Relaxed structures: CdZn7S5Se3

In CdZn7S5Se3, every Zn atom was replaced by Be or Mg. Each began in the structure of CdZn7S5Se3, and the atoms and the lattice relaxed within its symmetry.

CdZn7S5Se3 (P3m1), relaxed in N12 (VASP):
{"group": "P3m1", "cell": {"a": 3.9, "c": 25.614}, "sites": [["Cd", "1a", 0, 0, 0.8794], ["S", "1a", 0, 0, 0.3435], ["S", "1a", 0, 0, 0.9777], ["S", "1b", "1/3", "2/3", 0.0965], ["S", "1b", "1/3", "2/3", 0.5909], ["S", "1c", "2/3", "1/3", 0.8395], ["Se", "1a", 0, 0, 0.7147], ["Se", "1c", "2/3", "1/3", 0.2191], ["Se", "1c", "2/3", "1/3", 0.4663], ["Zn", "1a", 0, 0, 0.2532], ["Zn", "1a", 0, 0, 0.6191], ["Zn", "1b", "1/3", "2/3", 0.006], ["Zn", "1b", "1/3", "2/3", 0.5002], ["Zn", "1c", "2/3", "1/3", 0.1241], ["Zn", "1c", "2/3", "1/3", 0.3711], ["Zn", "1c", "2/3", "1/3", 0.7492]]}

CdMg7S5Se3 (P3m1), relaxed in N12 (VASP):
{"group": "P3m1", "cell": {"a": 4.057, "c": 26.468}, "sites": [["Cd", "1a", 0, 0, 0.8783], ["Mg", "1a", 0, 0, 0.2522], ["Mg", "1a", 0, 0, 0.6217], ["Mg", "1b", "1/3", "2/3", 0.0015], ["Mg", "1b", "1/3", "2/3", 0.5019], ["Mg", "1c", "2/3", "1/3", 0.1211], ["Mg", "1c", "2/3", "1/3", 0.3705], ["Mg", "1c", "2/3", "1/3", 0.7527], ["S", "1a", 0, 0, 0.3433], ["S", "1a", 0, 0, 0.9739], ["S", "1b", "1/3", "2/3", 0.0931], ["S", "1b", "1/3", "2/3", 0.5935], ["S", "1c", "2/3", "1/3", 0.8442], ["Se", "1a", 0, 0, 0.7181], ["Se", "1c", "2/3", "1/3", 0.2174], ["Se", "1c", "2/3", "1/3", 0.467]]}
